Relaxed structures: WAsI

Biaxial strain was applied to WAsI in the (001) plane. Positive strain is tensile. Indices refer to the conventional cell of the ordered crystal (Pm). The atoms and the rest of the lattice relaxed, so that the only stress is the imposed one.

WAsI (Pm), relaxed in vdW-DF-C09 (SIESTA):
{"group": "Pm", "cell": {"a": 6.166, "b": 3.405, "c": 13.014, "beta": 91.73}, "sites": [["As", "1a", 0.3152, 0, 0.8392], ["As", "1a", 0.6759, 0, 0.0832], ["As", "1b", 0.3416, 0.5, 0.6263], ["As", "1b", 0.8011, 0.5, 0.9067], ["I", "1a", 0.1786, 0, 0.4068], ["I", "1a", 0.8439, 0, 0.693], ["I", "1b", 0.171, 0.5, 0.1562], ["I", "1b", 0.6739, 0.5, 0.3523], ["W", "1a", 0.0647, 0, 0.9945], ["W", "1a", 0.5712, 0, 0.522], ["W", "1b", 0.4176, 0.5, 0.9789], ["W", "1b", 0.9452, 0.5, 0.5314]]}

WAsI (Pm), -1.5% biaxial strain in the (001) plane, relaxed in r2SCAN+D3(BJ) (VASP):
{"group": "Pm", "cell": {"a": 6.148, "b": 3.378, "c": 13.297, "beta": 90.79}, "sites": [["As", "1a", 0.3166, 0, 0.8425], ["As", "1a", 0.6767, 0, 0.0743], ["As", "1b", 0.3343, 0.5, 0.6234], ["As", "1b", 0.8067, 0.5, 0.9118], ["I", "1a", 0.1798, 0, 0.4094], ["I", "1a", 0.8339, 0, 0.6876], ["I", "1b", 0.1738, 0.5, 0.15], ["I", "1b", 0.6777, 0.5, 0.3635], ["W", "1a", 0.0687, 0, 0.994], ["W", "1a", 0.564, 0, 0.5249], ["W", "1b", 0.4207, 0.5, 0.976], ["W", "1b", 0.9469, 0.5, 0.5332]]}

WAsI (Pm), -1.5% biaxial strain in the (001) plane, relaxed in rev-vdW-DF2 (VASP):
{"group": "Pm", "cell": {"a": 6.146, "b": 3.372, "c": 13.274, "beta": 91.43}, "sites": [["As", "1a", 0.3144, 0, 0.841], ["As", "1a", 0.677, 0, 0.0793], ["As", "1b", 0.3376, 0.5, 0.6264], ["As", "1b", 0.8017, 0.5, 0.9073], ["I", "1a", 0.1805, 0, 0.409], ["I", "1a", 0.8379, 0, 0.69], ["I", "1b", 0.1727, 0.5, 0.152], ["I", "1b", 0.6762, 0.5, 0.3582], ["W", "1a", 0.065, 0, 0.994], ["W", "1a", 0.5696, 0, 0.523], ["W", "1b", 0.4191, 0.5, 0.978], ["W", "1b", 0.9483, 0.5, 0.5322]]}

WAsI (Pm), -1.5% biaxial strain in the (001) plane, relaxed in vdW-DF-C09 (SIESTA):
{"group": "Pm", "cell": {"a": 6.073, "b": 3.353, "c": 13.147, "beta": 91.94}, "sites": [["As", "1a", 0.3118, 0, 0.8394], ["As", "1a", 0.6741, 0, 0.0854], ["As", "1b", 0.344, 0.5, 0.6281], ["As", "1b", 0.7967, 0.5, 0.9035], ["I", "1a", 0.1815, 0, 0.4059], ["I", "1a", 0.8457, 0, 0.694], ["I", "1b", 0.1691, 0.5, 0.1566], ["I", "1b", 0.676, 0.5, 0.3504], ["W", "1a", 0.0602, 0, 0.9944], ["W", "1a", 0.5771, 0, 0.5211], ["W", "1b", 0.4157, 0.5, 0.9796], ["W", "1b", 0.9481, 0.5, 0.532]]}

WAsI (Pm), -3% biaxial strain in the (001) plane, relaxed in r2SCAN+D3(BJ) (VASP):
{"group": "Pm", "cell": {"a": 6.054, "b": 3.326, "c": 13.385, "beta": 91.06}, "sites": [["As", "1a", 0.3139, 0, 0.8425], ["As", "1a", 0.6754, 0, 0.0769], ["As", "1b", 0.3371, 0.5, 0.6256], ["As", "1b", 0.8023, 0.5, 0.9083], ["I", "1a", 0.1822, 0, 0.409], ["I", "1a", 0.8362, 0, 0.6893], ["I", "1b", 0.1704, 0.5, 0.1507], ["I", "1b", 0.6785, 0.5, 0.3604], ["W", "1a", 0.0642, 0, 0.9936], ["W", "1a", 0.5701, 0, 0.524], ["W", "1b", 0.419, 0.5, 0.977], ["W", "1b", 0.9506, 0.5, 0.5332]]}

WAsI (Pm), -3% biaxial strain in the (001) plane, relaxed in rev-vdW-DF2 (VASP):
{"group": "Pm", "cell": {"a": 6.052, "b": 3.32, "c": 13.4, "beta": 91.6}, "sites": [["As", "1a", 0.3115, 0, 0.8411], ["As", "1a", 0.6754, 0, 0.0815], ["As", "1b", 0.3402, 0.5, 0.6282], ["As", "1b", 0.7981, 0.5, 0.9042], ["I", "1a", 0.1826, 0, 0.4082], ["I", "1a", 0.8399, 0, 0.6909], ["I", "1b", 0.1707, 0.5, 0.1522], ["I", "1b", 0.6777, 0.5, 0.3565], ["W", "1a", 0.061, 0, 0.9939], ["W", "1a", 0.5738, 0, 0.5226], ["W", "1b", 0.4176, 0.5, 0.9786], ["W", "1b", 0.9514, 0.5, 0.5327]]}

WAsI (Pm), -3% biaxial strain in the (001) plane, relaxed in vdW-DF-C09 (SIESTA):
{"group": "Pm", "cell": {"a": 5.981, "b": 3.302, "c": 13.286, "beta": 92.02}, "sites": [["As", "1a", 0.31, 0, 0.8395], ["As", "1a", 0.6724, 0, 0.0878], ["As", "1b", 0.3465, 0.5, 0.6294], ["As", "1b", 0.7938, 0.5, 0.9003], ["I", "1a", 0.1832, 0, 0.4049], ["I", "1a", 0.8474, 0, 0.6942], ["I", "1b", 0.1678, 0.5, 0.1567], ["I", "1b", 0.6778, 0.5, 0.3498], ["W", "1a", 0.0557, 0, 0.9941], ["W", "1a", 0.5792, 0, 0.5212], ["W", "1b", 0.4146, 0.5, 0.98], ["W", "1b", 0.9516, 0.5, 0.5327]]}

WAsI (Pm), -4.5% biaxial strain in the (001) plane, relaxed in r2SCAN+D3(BJ) (VASP) (doubtful):
{"group": "Pm", "cell": {"a": 5.96, "b": 3.275, "c": 13.493, "beta": 91.32}, "sites": [["As", "1a", 0.3117, 0, 0.8425], ["As", "1a", 0.6743, 0, 0.0798], ["As", "1b", 0.3398, 0.5, 0.6278], ["As", "1b", 0.799, 0.5, 0.9044], ["I", "1a", 0.1834, 0, 0.4084], ["I", "1a", 0.8388, 0, 0.6904], ["I", "1b", 0.1686, 0.5, 0.1509], ["I", "1b", 0.679, 0.5, 0.3583], ["W", "1a", 0.06, 0, 0.9931], ["W", "1a", 0.5735, 0, 0.5238], ["W", "1b", 0.4183, 0.5, 0.9776], ["W", "1b", 0.9535, 0.5, 0.5337]]}

WAsI (Pm), -4.5% biaxial strain in the (001) plane, relaxed in rev-vdW-DF2 (VASP):
{"group": "Pm", "cell": {"a": 5.959, "b": 3.269, "c": 13.533, "beta": 91.6}, "sites": [["As", "1a", 0.3107, 0, 0.8412], ["As", "1a", 0.6736, 0, 0.0843], ["As", "1b", 0.3423, 0.5, 0.6297], ["As", "1b", 0.7966, 0.5, 0.9005], ["I", "1a", 0.184, 0, 0.4074], ["I", "1a", 0.8414, 0, 0.6913], ["I", "1b", 0.1687, 0.5, 0.1522], ["I", "1b", 0.679, 0.5, 0.3555], ["W", "1a", 0.0568, 0, 0.9935], ["W", "1a", 0.5753, 0, 0.5228], ["W", "1b", 0.4173, 0.5, 0.9788], ["W", "1b", 0.9542, 0.5, 0.5333]]}

WAsI (Pm), -4.5% biaxial strain in the (001) plane, relaxed in vdW-DF-C09 (SIESTA):
{"group": "Pm", "cell": {"a": 5.889, "b": 3.251, "c": 13.437, "beta": 92.02}, "sites": [["As", "1a", 0.3096, 0, 0.8398], ["As", "1a", 0.6707, 0, 0.0906], ["As", "1b", 0.3481, 0.5, 0.631], ["As", "1b", 0.7927, 0.5, 0.8965], ["I", "1a", 0.1843, 0, 0.4038], ["I", "1a", 0.8484, 0, 0.6939], ["I", "1b", 0.1662, 0.5, 0.1566], ["I", "1b", 0.6788, 0.5, 0.3493], ["W", "1a", 0.0512, 0, 0.9937], ["W", "1a", 0.5797, 0, 0.5215], ["W", "1b", 0.415, 0.5, 0.9805], ["W", "1b", 0.9555, 0.5, 0.5332]]}

WAsI (Pm), -4.5% biaxial strain in the (001) plane, other dimensions held, relaxed in r2SCAN+D3(BJ) (VASP):
{"group": "Pm", "cell": {"a": 5.961, "b": 3.275, "c": 13.207, "beta": 90.74}, "sites": [["As", "1a", 0.3144, 0, 0.8409], ["As", "1a", 0.6709, 0, 0.0834], ["As", "1b", 0.3389, 0.5, 0.6287], ["As", "1b", 0.7992, 0.5, 0.9037], ["I", "1a", 0.1876, 0, 0.4061], ["I", "1a", 0.8375, 0, 0.6917], ["I", "1b", 0.1637, 0.5, 0.1539], ["I", "1b", 0.683, 0.5, 0.3541], ["W", "1a", 0.058, 0, 0.9941], ["W", "1a", 0.575, 0, 0.5226], ["W", "1b", 0.4177, 0.5, 0.9788], ["W", "1b", 0.9542, 0.5, 0.5326]]}

WAsI (Pm), -4.5% biaxial strain in the (001) plane, other dimensions held, relaxed in rev-vdW-DF2 (VASP):
{"group": "Pm", "cell": {"a": 5.959, "b": 3.269, "c": 13.164, "beta": 91.28}, "sites": [["As", "1a", 0.3121, 0, 0.8394], ["As", "1a", 0.671, 0, 0.089], ["As", "1b", 0.3427, 0.5, 0.6304], ["As", "1b", 0.7955, 0.5, 0.9003], ["I", "1a", 0.1872, 0, 0.4042], ["I", "1a", 0.8416, 0, 0.6928], ["I", "1b", 0.1651, 0.5, 0.1564], ["I", "1b", 0.6817, 0.5, 0.3498], ["W", "1a", 0.0546, 0, 0.9951], ["W", "1a", 0.5772, 0, 0.5208], ["W", "1b", 0.4165, 0.5, 0.9806], ["W", "1b", 0.955, 0.5, 0.5318]]}

WAsI (Pm), -4.5% biaxial strain in the (001) plane, other dimensions held, relaxed in vdW-DF-C09 (SIESTA):
{"group": "Pm", "cell": {"a": 5.889, "b": 3.251, "c": 13.013, "beta": 91.69}, "sites": [["As", "1a", 0.3104, 0, 0.8378], ["As", "1a", 0.6677, 0, 0.0955], ["As", "1b", 0.3492, 0.5, 0.6316], ["As", "1b", 0.7907, 0.5, 0.8967], ["I", "1a", 0.1879, 0, 0.4006], ["I", "1a", 0.849, 0, 0.6956], ["I", "1b", 0.1623, 0.5, 0.1609], ["I", "1b", 0.6818, 0.5, 0.3433], ["W", "1a", 0.0484, 0, 0.9954], ["W", "1a", 0.5824, 0, 0.5191], ["W", "1b", 0.4136, 0.5, 0.9823], ["W", "1b", 0.9566, 0.5, 0.5317]]}
